Crystal record: PbCd4S4Se (I-4m2)

The starting structure is that of CdS (F-43m), with 1/5 of the S replaced by Se and 1/5 of the Cd replaced by Pb in one ordered arrangement.

How was it computed?
VASP relaxed the cell in LDA, with PBE PAW potentials (S, Se, Cd, Pb_d), a 450 eV cutoff, Gaussian smearing of 0.02 eV. That geometry also served for RPBE (Quantum ESPRESSO). A copy was also relaxed with the machine-learned potential SevenNet-l3i5+D3(BJ).

Computing times, on virtual CPUs of a shared server
Method | k-points | One run
LDA (VASP) | 6×6×6 | not given
RPBE (Quantum ESPRESSO) | 6×6×6 | 5.1 min on 4 CPUs
SevenNet-l3i5+D3(BJ) | n/a | under 1 s on 1 CPU
One run is the wall time to compute the 10-atom cell from scratch, at fixed geometry with those k-points, plus any analysis of its bands, orbitals and charges, which differs between methods.

A machine-learned potential finds that this structure, once disturbed, distorts and gains at least 15 meV per atom. Spin-orbit coupling is left out of the properties listed below, though the crystal holds Pb. The formation energy's elemental references include the S8 molecule.

Where are the atoms?
The crystal is tetragonal (I-4m2). Its primitive cell in extended XYZ format, in Å:
10
Lattice="0 0 -4.1826 -4.1826 0 0 2.0913 15.1169 -2.0913" pbc="T T T"
S -2.091 4.625 -4.183
S 0 1.845 -2.091
S 0 13.271 -2.091
S -2.091 10.492 -4.183
Se 0 7.558 -2.091
Cd 0 11.884 -4.183
Cd -2.091 9.099 -2.091
Cd 0 6.018 -4.183
Cd -2.091 3.233 -2.091
Pb 0 0 0

Pb has 4 S at 2.79 Å.

What is known of its stability?
At 0 K, SevenNet-l3i5+D3(BJ) finds a vibration that is very soft or unstable.

What does the calculation predict?
Method | Band gap (eV) | Formation energy (eV/atom) | Volume per atom (Å³) | Harmonic-mean electron mass (m_e)
LDA | 0.96 | −0.555 | 26.45 | 0.187
SevenNet-l3i5+D3(BJ) | n/a | −0.586 | 27.84 | n/a
RPBE | 1.31 | n/a | n/a | n/a

In LDA the gap is nearly direct; the valence edge is mainly S p.